Crystal record: In2ScAlO6 (R-3)

This crystal was built from La2ScAlO6 (R-3; itself made from LaAlO3 by substitution) by replacing La by In.

How was it computed?
Structure relaxed by PBEsol in the program VASP. Relaxed separately: the machine-learned potential SevenNet-l3i5.

Computing times, on virtual CPUs of a shared server
Method | k-points | One run
PBEsol (VASP) | 5×5×5 | 79 s on 1 CPU
SevenNet-l3i5 | n/a | 1.3 s on 1 CPU
One run is the wall time to compute the 10-atom cell from scratch, at fixed geometry with those k-points, plus any analysis of its bands, orbitals and charges, which differs between methods.

In PBEsol, the valence edge lies off the points of symmetry and was only roughly located, which at times puts the hole mass 10% or more off.

What does the calculation predict?
Property | PBEsol | SevenNet-l3i5
Band gap (eV) | 2.35 | n/a
Formation energy (eV/atom) | −2.439 | −2.323
Volume per atom (Å³) | 11.21 | 11.57
Bulk modulus (GPa) | n/a | 147
Harmonic-mean electron mass (m_e) | 0.326 | n/a
Harmonic-mean hole mass (m_e) | 2.04 | n/a

In PBEsol the gap is indirect; the valence edge is mainly O p; the conduction edge is mainly In s, O p and O s.

What is known of its stability?
At 0 K, SevenNet-l3i5 finds no imaginary vibration in a supercell of 80 atoms.

Where are the atoms?
data_In2ScAlO6
_symmetry_space_group_name_H-M 'R-3'
_symmetry_Int_Tables_number 148
_cell_length_a 5.363
_cell_length_b 5.363
_cell_length_c 13.503
_cell_angle_alpha 90
_cell_angle_beta 90
_cell_angle_gamma 120
loop_
_atom_site_label
_atom_site_fract_x
_atom_site_fract_y
_atom_site_fract_z
O1 0.0649 0.3628 0.0817
Al1 0 0 0.5
Sc1 0 0 0
In1 0 0 0.2795

Sc has 6 O at 2.11 Å; Al has 6 O at 1.92 Å; In has 6 O at 2.10 to 2.39 Å.